CoPd2Mn (Cm)

This crystal was derived from CoPd2Ni (Cm; itself made from Ni by substitution) by replacing Ni by Mn.

We optimised the atoms and lattice with plane-wave PBE in VASP, keeping the symmetry. For comparison we relaxed it with the machine-learned potential MACE-MPA-0.

Computing times, on virtual CPUs of a shared server
Method | k-points | Work | Runs | Total CPU time
PBE (VASP) | 15×15×9 | 5 cells of 4 atoms, relaxed | 40 | 9 h
MACE-MPA-0 | n/a | 5 cells of 4 atoms, relaxed, some with phonons and elastic constants | 243 | 1.9 min
This crystal was computed as one of a series. A total includes any relaxation, mostly from another method's geometry, and further runs for band edges, spin states, other properties or references, whose cells and meshes can differ.

The formation energy's elemental references include antiferromagnetic fcc Mn. The Fermi velocity is from interpolated bands, which at times puts it 10 to 20% too low. The density of states is a broadened average over interpolated bands, and can be 20% or more from the value at the Fermi level itself. Bulk CoPd2Mn was computed with parallel spins. At its relaxed geometry under PBE, the lower of two antiparallel starts ends about 20 meV per magnetic atom higher, and no other order was tried.

The crystal is monoclinic (Cm). Its primitive cell in fractional coordinates:
a, b, c = 4.74, 4.74, 4.623 Å; α, β, γ = 103.64°, 103.64°, 34.04°
Co 0.4927 0.4927 0.5214
Mn 0.76 0.76 0.2367
Pd 0.0061 0.0061 0.0243
Pd 0.2413 0.2413 0.7176

Formation energy (eV/atom): PBE gives −0.037, MACE-MPA-0 gives −0.032
Spin moment per atom (μB): PBE gives 1.57
Volume per atom (Å³): PBE gives 14.09, MACE-MPA-0 gives 14.26
Bulk modulus (GPa): MACE-MPA-0 gives 137
Density of states at E_F (states/eV per atom): PBE gives 0.76
Mean Fermi velocity (10⁵ m/s): PBE gives 3.2

It has no band gap in PBE, and the states at the Fermi level are mainly Co d and Pd d.

At 0 K, MACE-MPA-0 finds it unstable, with imaginary vibration in a supercell of 32 atoms (down to 38i cm⁻¹).